Relaxed structures: BaAg2ZnSi

Superlattices of BaAg2ZnSi and BaAg2ZnGe were built with (100) interfaces. Each has n planes of Si and then n of Ge, and n was varied. Indices refer to the conventional cell of the ordered crystal (Imm2). On the tetragonal axes of the simpler crystal in which Zn and Ag aren't told apart, (100) is of the type {100}. Each stands free: its atoms and lattice relaxed, so the two kinds of layer share one in-plane lattice. The two pure crystals are given unstrained, in the same structure.

BaAg2ZnSi (Imm2), relaxed in HSEsol:
{"group": "Imm2", "cell": {"a": 4.51, "b": 4.597, "c": 10.658}, "sites": [["Ag", "2a", 0, 0, 0.6222], ["Ag", "2b", 0, 0.5, 0.2607], ["Ba", "2a", 0, 0, 0.0021], ["Si", "2b", 0, 0.5, 0.7497], ["Zn", "2a", 0, 0, 0.3708]]}

BaAg2ZnSi (Imm2), relaxed in HSE06:
{"group": "Imm2", "cell": {"a": 4.567, "b": 4.671, "c": 10.815}, "sites": [["Ag", "2a", 0, 0, 0.6222], ["Ag", "2b", 0, 0.5, 0.261], ["Ba", "2a", 0, 0, 0.0024], ["Si", "2b", 0, 0.5, 0.7497], ["Zn", "2a", 0, 0, 0.3701]]}

Ba2Ag4Zn2SiGe (Pmm2), 1 + 1 superlattice, relaxed in PBEsol:
{"group": "Pmm2", "cell": {"a": 4.529, "b": 4.557, "c": 10.688}, "sites": [["Ag", "1a", 0, 0, 0.3828], ["Ag", "1b", 0, 0.5, 0.7399], ["Ag", "1c", 0.5, 0, 0.2405], ["Ag", "1d", 0.5, 0.5, 0.876], ["Ba", "1a", 0, 0, 0.9975], ["Ba", "1d", 0.5, 0.5, 0.5005], ["Ge", "1b", 0, 0.5, 0.2484], ["Si", "1c", 0.5, 0, 0.7508], ["Zn", "1a", 0, 0, 0.6292], ["Zn", "1d", 0.5, 0.5, 0.1233]]}

Ba2Ag4Zn2SiGe (Pmm2), 1 + 1 superlattice, relaxed in r2SCAN+SOC:
{"group": "Pmm2", "cell": {"a": 4.551, "b": 4.644, "c": 10.816}, "sites": [["Ag", "1a", 0, 0, 0.3837], ["Ag", "1b", 0, 0.5, 0.7389], ["Ag", "1c", 0.5, 0, 0.2396], ["Ag", "1d", 0.5, 0.5, 0.8766], ["Ba", "1a", 0, 0, 0.9968], ["Ba", "1d", 0.5, 0.5, 0.4988], ["Ge", "1b", 0, 0.5, 0.2478], ["Si", "1c", 0.5, 0, 0.7495], ["Zn", "1a", 0, 0, 0.6316], ["Zn", "1d", 0.5, 0.5, 0.1256]]}

Ba2Ag4Zn2SiGe (Pmm2), 1 + 1 superlattice, relaxed in HSEsol:
{"group": "Pmm2", "cell": {"a": 4.534, "b": 4.592, "c": 10.73}, "sites": [["Ag", "1a", 0, 0, 0.3823], ["Ag", "1b", 0, 0.5, 0.7399], ["Ag", "1c", 0.5, 0, 0.2407], ["Ag", "1d", 0.5, 0.5, 0.8757], ["Ba", "1a", 0, 0, 0.9971], ["Ba", "1d", 0.5, 0.5, 0.4998], ["Ge", "1b", 0, 0.5, 0.2478], ["Si", "1c", 0.5, 0, 0.7508], ["Zn", "1a", 0, 0, 0.6303], ["Zn", "1d", 0.5, 0.5, 0.1245]]}

Ba2Ag4Zn2SiGe (Pmm2), 1 + 1 superlattice, relaxed in HSE06:
{"group": "Pmm2", "cell": {"a": 4.596, "b": 4.668, "c": 10.886}, "sites": [["Ag", "1a", 0, 0, 0.3827], ["Ag", "1b", 0, 0.5, 0.7395], ["Ag", "1c", 0.5, 0, 0.2404], ["Ag", "1d", 0.5, 0.5, 0.8753], ["Ba", "1a", 0, 0, 0.9963], ["Ba", "1d", 0.5, 0.5, 0.5001], ["Ge", "1b", 0, 0.5, 0.2477], ["Si", "1c", 0.5, 0, 0.7512], ["Zn", "1a", 0, 0, 0.631], ["Zn", "1d", 0.5, 0.5, 0.1247]]}

Ba2Ag4Zn2SiGe (Pmn21), 2 + 2 superlattice, relaxed in PBEsol:
{"group": "Pmn2_1", "cell": {"a": 4.558, "b": 9.092, "c": 10.652}, "sites": [["Ag", "2a", 0, 0.1262, 0.628], ["Ag", "2a", 0, 0.3832, 0.7584], ["Ag", "2a", 0, 0.6284, 0.6141], ["Ag", "2a", 0, 0.8729, 0.7606], ["Ba", "2a", 0, 0.1235, 0.999], ["Ba", "2a", 0, 0.6257, 0.0034], ["Ge", "2a", 0, 0.3756, 0.252], ["Si", "2a", 0, 0.8806, 0.2486], ["Zn", "2a", 0, 0.1223, 0.3772], ["Zn", "2a", 0, 0.6357, 0.3697]]}

Ba2Ag4Zn2SiGe (Pmn21), 2 + 2 superlattice, relaxed in r2SCAN+SOC:
{"group": "Pmn2_1", "cell": {"a": 4.633, "b": 9.133, "c": 10.805}, "sites": [["Ag", "2a", 0, 0.1289, 0.6275], ["Ag", "2a", 0, 0.3874, 0.7595], ["Ag", "2a", 0, 0.6309, 0.6129], ["Ag", "2a", 0, 0.8761, 0.7609], ["Ba", "2a", 0, 0.1228, 0], ["Ba", "2a", 0, 0.6252, 0.004], ["Ge", "2a", 0, 0.379, 0.2529], ["Si", "2a", 0, 0.8837, 0.2503], ["Zn", "2a", 0, 0.1264, 0.375], ["Zn", "2a", 0, 0.6391, 0.3679]]}

Ba2Ag4Zn2SiGe (Pmn21), 2 + 2 superlattice, relaxed in HSEsol:
{"group": "Pmn2_1", "cell": {"a": 4.589, "b": 9.091, "c": 10.715}, "sites": [["Ag", "2a", 0, 0.1295, 0.6287], ["Ag", "2a", 0, 0.3885, 0.7589], ["Ag", "2a", 0, 0.6314, 0.6135], ["Ag", "2a", 0, 0.8762, 0.7601], ["Ba", "2a", 0, 0.1224, 0.9993], ["Ba", "2a", 0, 0.625, 0.0044], ["Ge", "2a", 0, 0.3793, 0.2523], ["Si", "2a", 0, 0.8846, 0.2492], ["Zn", "2a", 0, 0.1276, 0.3762], ["Zn", "2a", 0, 0.6398, 0.3683]]}

Ba2Ag4Zn2SiGe (Pmn21), 2 + 2 superlattice, relaxed in HSE06:
{"group": "Pmn2_1", "cell": {"a": 4.661, "b": 9.213, "c": 10.89}, "sites": [["Ag", "2a", 0, 0.1311, 0.6302], ["Ag", "2a", 0, 0.3928, 0.7597], ["Ag", "2a", 0, 0.6332, 0.6115], ["Ag", "2a", 0, 0.8769, 0.7602], ["Ba", "2a", 0, 0.1211, 0.9991], ["Ba", "2a", 0, 0.6253, 0.0055], ["Ge", "2a", 0, 0.3813, 0.2522], ["Si", "2a", 0, 0.8878, 0.2495], ["Zn", "2a", 0, 0.1301, 0.3764], ["Zn", "2a", 0, 0.6435, 0.3668]]}

BaAg2ZnGe (Imm2), relaxed in PBEsol:
{"group": "Imm2", "cell": {"a": 4.571, "b": 4.621, "c": 10.595}, "sites": [["Ag", "2a", 0, 0, 0.6201], ["Ag", "2b", 0, 0.5, 0.2601], ["Ba", "2a", 0, 0, 0.0017], ["Ge", "2b", 0, 0.5, 0.7507], ["Zn", "2a", 0, 0, 0.3729]]}

BaAg2ZnGe (Imm2), relaxed in r2SCAN+SOC:
{"group": "Imm2", "cell": {"a": 4.583, "b": 4.689, "c": 10.776}, "sites": [["Ag", "2a", 0, 0, 0.6188], ["Ag", "2b", 0, 0.5, 0.2608], ["Ba", "2a", 0, 0, 0.0025], ["Ge", "2b", 0, 0.5, 0.7517], ["Zn", "2a", 0, 0, 0.3717]]}

BaAg2ZnGe (Imm2), relaxed in HSEsol:
{"group": "Imm2", "cell": {"a": 4.554, "b": 4.645, "c": 10.699}, "sites": [["Ag", "2a", 0, 0, 0.6197], ["Ag", "2b", 0, 0.5, 0.2605], ["Ba", "2a", 0, 0, 0.0024], ["Ge", "2b", 0, 0.5, 0.7505], ["Zn", "2a", 0, 0, 0.3723]]}

BaAg2ZnGe (Imm2), relaxed in HSE06:
{"group": "Imm2", "cell": {"a": 4.626, "b": 4.727, "c": 10.852}, "sites": [["Ag", "2a", 0, 0, 0.6197], ["Ag", "2b", 0, 0.5, 0.2604], ["Ba", "2a", 0, 0, 0.0026], ["Ge", "2b", 0, 0.5, 0.7508], ["Zn", "2a", 0, 0, 0.372]]}
